Relaxed structures: Ga3BNP3

One point defect at a time was put into Ga3BNP3: P vacancy (next to 2 B); B-on-P antisite (next to 2 B); Ga vacancy (next to 1 N). The perfect cell has 32 atoms. Its lattice was held, and the atoms relaxed.

Ga3BNP3 (Amm2), relaxed in r2SCAN:
{"group": "Amm2", "cell": {"a": 3.5, "b": 7.101, "c": 10.07}, "sites": [["B", "2b", 0.5, 0, 0.4978], ["Ga", "2b", 0.5, 0, 0.02], ["Ga", "4d", 0, 0.226, 0.2385], ["N", "2a", 0, 0, 0.1248], ["P", "2a", 0, 0, 0.6068], ["P", "4e", 0.5, 0.2274, 0.3868]]}

A neutral P vacancy (next to 2 B) in Ga3BNP3 (Amm2), 32-atom cell, relaxed in r2SCAN (doubtful: the result may have an error that comes from the set-up or the analysis):
{"group": "Imm2", "cell": {"a": 7.101, "b": 14.001, "c": 10.07}, "sites": [["B", "4d", 0, 0.154, 0.4822], ["B", "4d", 0, 0.3813, 0.4943], ["Ga", "4c", 0.2222, 0, 0.2417], ["Ga", "4c", 0.2456, 0, 0.723], ["Ga", "4d", 0, 0.1251, 0.0209], ["Ga", "4d", 0, 0.3748, 0.0287], ["Ga", "8e", 0.2267, 0.2507, 0.2408], ["N", "2a", 0, 0, 0.1275], ["N", "2b", 0, 0.5, 0.1263], ["N", "4d", 0, 0.2487, 0.1294], ["P", "2b", 0, 0.5, 0.6089], ["P", "4d", 0, 0.2584, 0.6063], ["P", "8e", 0.2276, 0.125, 0.3937], ["P", "8e", 0.2306, 0.3784, 0.385]]}

A neutral P vacancy (next to 2 B) in Ga3BNP3 (Amm2), 32-atom cell, relaxed in PBEsol (doubtful: the result may have an error that comes from the set-up or the analysis):
{"group": "Imm2", "cell": {"a": 7.088, "b": 13.941, "c": 10.053}, "sites": [["B", "4d", 0, 0.1527, 0.4848], ["B", "4d", 0, 0.3815, 0.4933], ["Ga", "4c", 0.2227, 0, 0.2413], ["Ga", "4c", 0.2434, 0, 0.7203], ["Ga", "4d", 0, 0.1251, 0.0211], ["Ga", "4d", 0, 0.3745, 0.0291], ["Ga", "8e", 0.2269, 0.2502, 0.2409], ["N", "2a", 0, 0, 0.1272], ["N", "2b", 0, 0.5, 0.1265], ["N", "4d", 0, 0.2482, 0.1295], ["P", "2b", 0, 0.5, 0.6076], ["P", "4d", 0, 0.2595, 0.6059], ["P", "8e", 0.2273, 0.1246, 0.395], ["P", "8e", 0.2309, 0.3788, 0.3847]]}

A neutral B-on-P antisite (next to 2 B) in Ga3BNP3 (Amm2), 32-atom cell, relaxed in r2SCAN (doubtful: the result may have an error that comes from the set-up or the analysis):
{"group": "Imm2", "cell": {"a": 7.101, "b": 14.001, "c": 10.07}, "sites": [["B", "2a", 0, 0, 0.5994], ["B", "4d", 0, 0.1187, 0.5064], ["B", "4d", 0, 0.3769, 0.4939], ["Ga", "4c", 0.2262, 0, 0.2402], ["Ga", "4c", 0.2492, 0, 0.7179], ["Ga", "4d", 0, 0.1251, 0.0209], ["Ga", "4d", 0, 0.3762, 0.0227], ["Ga", "8e", 0.2265, 0.2498, 0.2398], ["N", "2a", 0, 0, 0.1274], ["N", "2b", 0, 0.5, 0.1265], ["N", "4d", 0, 0.2496, 0.1274], ["P", "2b", 0, 0.5, 0.6064], ["P", "4d", 0, 0.2501, 0.606], ["P", "8e", 0.2249, 0.1244, 0.3925], ["P", "8e", 0.2296, 0.3784, 0.3851]]}

A neutral B-on-P antisite (next to 2 B) in Ga3BNP3 (Amm2), 32-atom cell, relaxed in PBEsol (doubtful: the result may have an error that comes from the set-up or the analysis):
{"group": "Imm2", "cell": {"a": 7.088, "b": 13.941, "c": 10.053}, "sites": [["B", "2a", 0, 0, 0.5972], ["B", "4d", 0, 0.1175, 0.5069], ["B", "4d", 0, 0.3764, 0.4948], ["Ga", "4c", 0.2265, 0, 0.2398], ["Ga", "4c", 0.2472, 0, 0.717], ["Ga", "4d", 0, 0.1252, 0.0211], ["Ga", "4d", 0, 0.3763, 0.0228], ["Ga", "8e", 0.227, 0.25, 0.2395], ["N", "2a", 0, 0, 0.1272], ["N", "2b", 0, 0.5, 0.1269], ["N", "4d", 0, 0.2498, 0.1273], ["P", "2b", 0, 0.5, 0.6058], ["P", "4d", 0, 0.2497, 0.605], ["P", "8e", 0.2243, 0.1245, 0.393], ["P", "8e", 0.2291, 0.379, 0.3858]]}

A neutral Ga vacancy (next to 1 N) in Ga3BNP3 (Amm2), 32-atom cell, relaxed in r2SCAN (doubtful: the result may have an error that comes from the set-up or the analysis):
31
Lattice="0 -7.1009 0 7.0003 -3.5504 5.0352 -7.0003 -3.5504 5.0352" pbc="T T T"
P -1.308 -5.169 1.138
P 1.308 -5.169 1.138
Ga -3.479 -1.964 2.622
Ga 3.479 -1.964 2.622
Ga -3.296 -5.152 2.679
Ga 3.296 -5.152 2.679
Ga 0 -1.948 2.671
N -3.462 -3.545 3.791
N 3.462 -3.545 3.791
N 0 -3.371 3.932
P -3.497 -7.14 3.976
P 0 -7.098 3.977
P 3.497 -7.14 3.976
Ga -5.278 -3.553 4.796
Ga 5.278 -3.553 4.796
Ga -1.695 -3.535 4.843
Ga 1.695 -3.535 4.843
B -5.334 -7.114 5.04
B 5.334 -7.114 5.04
B -1.746 -7.126 5.061
B 1.746 -7.126 5.061
P -1.883 -8.716 6.211
P 1.883 -8.716 6.211
P -5.278 -5.489 6.151
P -1.765 -5.494 6.164
P 1.765 -5.494 6.164
P 5.278 -5.489 6.151
Ga 0 -8.698 7.603
Ga 0 -5.508 7.633
N 0 -7.123 8.75
P 0 -10.628 8.913

A neutral Ga vacancy (next to 1 N) in Ga3BNP3 (Amm2), 32-atom cell, relaxed in PBEsol (doubtful: the result may have an error that comes from the set-up or the analysis):
31
Lattice="0 -7.0881 0 6.9703 -3.5441 5.0263 -6.9703 -3.5441 5.0263" pbc="T T T"
P -1.287 -5.155 1.146
P 1.287 -5.155 1.146
Ga -3.463 -1.961 2.625
Ga 3.463 -1.961 2.625
Ga -3.275 -5.144 2.67
Ga 3.275 -5.144 2.67
Ga 0 -1.932 2.687
N -3.449 -3.54 3.789
N 3.449 -3.54 3.789
P 0 -7.044 3.95
N 0 -3.386 3.912
P -3.487 -7.126 3.977
P 3.487 -7.126 3.977
Ga -5.253 -3.541 4.793
Ga -1.687 -3.533 4.832
Ga 1.687 -3.533 4.832
Ga 5.253 -3.541 4.793
B -5.307 -7.106 5.032
B -1.737 -7.116 5.042
B 1.737 -7.116 5.042
B 5.307 -7.106 5.032
P -5.26 -5.483 6.135
P -1.76 -5.492 6.143
P 1.76 -5.492 6.143
P 5.26 -5.483 6.135
P -1.877 -8.697 6.189
P 1.877 -8.697 6.189
Ga 0 -8.684 7.589
Ga 0 -5.5 7.626
N 0 -7.112 8.74
P 0 -10.611 8.906
